Crystal record: BaAuZn2Pb (I4mm)

BaAuZn2Pb was derived from BaAuZn2Ge (I4mm) by replacing Ge by Pb.

r2SCAN: meta-GGA DFT (our DFT code), gave the structure
HSE06: hybrid DFT (our DFT code), relaxed for itself
PBEsol: plane-wave DFT (our DFT code), relaxed for itself
MACE-MPA-0: machine-learned potential, relaxed for itself

Computing times, on virtual CPUs of a shared AMD EPYC server
Method | k-points | One run
r2SCAN (our DFT code) | 8×8×8 | 54 s on 1 CPU
PBEsol (our DFT code) | 8×8×8 | 32 s on 1 CPU
v2-sregTM (VASP) | 8×8×8 | not given
r2SCAN+rVV10 (VASP) | 8×8×8 | not given
HSE06 (our DFT code) | 7×7×7 | 2.5 min on 4 CPUs
MACE-MPA-0 | n/a | under 1 s on 1 CPU
One run is the wall time to compute the 5-atom cell from scratch, at fixed geometry with those k-points, plus any analysis of its bands, orbitals and charges, which differs between methods.

HSE06 tends to make a metal's bands too wide and its moments too large, so a GGA is often nearer to measurement. The density of states is a broadened average over interpolated bands, and can be 20% or more from the value at the Fermi level itself.

Property | Method and value
Formation energy (eV/atom) | r2SCAN gives −0.451, HSE06 gives −0.417, PBEsol gives −0.377, MACE-MPA-0 gives −0.372
Volume per atom (Å³) | r2SCAN gives 25.01, HSE06 gives 25.42, PBEsol gives 24.26, MACE-MPA-0 gives 26.16
Bulk modulus (GPa) | r2SCAN gives 54, HSE06 gives 50, PBEsol gives 57, MACE-MPA-0 gives 40
Density of states at E_F (states/eV per atom) | r2SCAN gives 0.38, HSE06 gives 0.33, PBEsol gives 0.41
Shear modulus (GPa) | r2SCAN gives 22, HSE06 gives 22, PBEsol gives 21, MACE-MPA-0 gives 12
Debye temperature from elasticity (K) | r2SCAN gives 179, HSE06 gives 179, PBEsol gives 175, MACE-MPA-0 gives 134

It has no band gap in r2SCAN. It has none in HSE06 either.

At 0 K, PBEsol finds no imaginary vibration at the zone centre, though MACE-MPA-0 finds a vibration that is very soft or unstable.

The crystal is tetragonal (I4mm). Its primitive cell in POSCAR format:
BaAuZn2Pb
1.0
0 -4.7015 0
-4.7015 0 0
2.3508 -2.3508 -5.6577
Zn Pb Ba Au
2 1 1 1
Direct
0.7565 0.7435 0.4869
0.2565 0.2435 0.4869
0.6178 0.3822 0.7643
0.9963 0.0037 0.0074
0.3583 0.6417 0.2834